Crystal record: Si2GeS6 (C2)

This crystal was modelled from SiO2 (Cc) by relaxing it anew from a structure of space group P3221, then replacing O by S, then replacing 33.3% of the Si by Ge in an ordered pattern.

VASP relaxed the cell in PBEsol, with PBE PAW potentials (Si, S, Ge_d), a 500 eV cutoff, Gaussian smearing of 0.02 eV. That geometry also served for the hybrid PBE0 (VASP). A copy was also relaxed with the machine-learned potential PET-OMAD-S+D3(BJ).

Computing times, on virtual CPUs of a shared server
Method | k-points | One run
PBEsol (VASP) | 6×6×4 | not given
r2SCAN (GPAW) | 6×6×4 | 4.3 min on 2 CPUs
PBE0 (VASP) | 3×3×2 | not given
PET-OMAD-S+D3(BJ) | n/a | under 1 s on 1 CPU
One run is the wall time to compute the 9-atom cell from scratch, at fixed geometry with those k-points, plus any analysis of its bands, orbitals and charges, which differs between methods.

The PBE0 k-mesh misses a band edge, which was reached by a step of 0.27 eV along the PBEsol bands. The formation energy's elemental references include the S8 molecule.

The crystal is monoclinic (C2). Its primitive cell in extended XYZ format, in Å:
9
Lattice="5.8277 0.1481 0.0526 -2.7856 4.8247 0 0.0621 0.0358 6.7887" pbc="T T T"
S -1.56 3.426 4.098
S 0.869 4.689 6.457
S 0.885 1.661 1.724
S 1.436 1.8 4.91
S 3.682 3.236 0.48
S 3.988 0.236 2.854
Ge -1.234 2.185 2.263
Si 1.652 2.707 0.031
Si 2.699 0.095 4.548

Band gap (eV): PBEsol gives 1.77, PBE0 gives 3.66
Formation energy (eV/atom): PBEsol gives −0.461, PET-OMAD-S+D3(BJ) gives −0.584
Volume per atom (Å³): PBEsol gives 21.52, PET-OMAD-S+D3(BJ) gives 20.38
Bulk modulus (GPa): PET-OMAD-S+D3(BJ) gives 37

In PBEsol the gap is direct; the valence edge is mainly S p; the conduction edge is mainly S p and Ge s.

At 0 K, PET-OMAD-S+D3(BJ) finds no imaginary vibration in a supercell of 72 atoms.